InGa3P3Bi (R3m)

InGa3P3Bi was modelled from InGa3P3Sb (R3m; itself made from GaP by substitution) by replacing Sb by Bi.

How was it computed?
Our DFT code relaxed the cell in r2SCAN, with our DFT code's soft PAW datasets, plane waves to 500 eV, Gaussian smearing of 0.1 eV. A copy was also relaxed with PBEsol (our DFT code) and the machine-learned potential MACE-MPA-0.

Computing times, on virtual CPUs of a shared Intel Xeon server
Method | k-points | One run
r2SCAN (our DFT code) | 10×10×10 | 2.4 min on 2 CPUs
r2SCAN (VASP) | 10×10×10 | not given
PBEsol (our DFT code) | 10×10×10 | 2.1 min on 2 CPUs
r2SCAN+SOC (our DFT code) | 10×10×10 | 6.6 min on 2 CPUs
TM (VASP) | 10×10×10 | not given
HSE12s (our DFT code) | 6×6×6 | 1.8 min on 6 CPUs
HSE06 (our DFT code) | 10×10×10 | 3.4 min on 16 CPUs
MACE-MPA-0 | n/a | under 1 s on 1 CPU
One run is the wall time to compute the 8-atom cell from scratch, at fixed geometry with those k-points, plus any analysis of its bands, orbitals and charges, which differs between methods.

The cell's proportions changed by 23% as it relaxed. A machine-learned potential finds that this structure, once disturbed, distorts and gains at least 34 meV per atom. The formation energy's elemental references include orthorhombic P. The density of states is a broadened average over interpolated bands, and can be 20% or more from the value at the Fermi level itself.

Where are the atoms?
{"space_group": "R3m (No. 160, hexagonal axes)", "abc_angstrom": [3.776, 3.776, 47.095], "angles": [90, 90, 120], "sites": [["P", "3a", 0, 0, 0.9519], ["P", "3a", 0, 0, 0.4201], ["P", "3a", 0, 0, 0.686], ["Ga", "3a", 0, 0, 0.0021], ["Ga", "3a", 0, 0, 0.2677], ["Ga", "3a", 0, 0, 0.7363], ["In", "3a", 0, 0, 0.4774], ["Bi", "3a", 0, 0, 0.2086]]}

What does the calculation predict?
Formation energy (eV/atom): r2SCAN gives −0.230, PBEsol gives −0.149, MACE-MPA-0 gives −0.232
Volume per atom (Å³): r2SCAN gives 24.23, PBEsol gives 23.70, MACE-MPA-0 gives 24.34
Density of states at E_F (states/eV per atom): r2SCAN gives 0.31, PBEsol gives 0.37
Highest phonon at Γ (cm⁻¹): PBEsol gives 370, MACE-MPA-0 gives 348

It has no band gap in r2SCAN. It has none in HSE06 either. The tight-binding model GFN1-xTB disagrees on the volume per atom, giving 26.69 Å³.

What is known of its stability?
At 0 K, PBEsol finds it unstable against strain.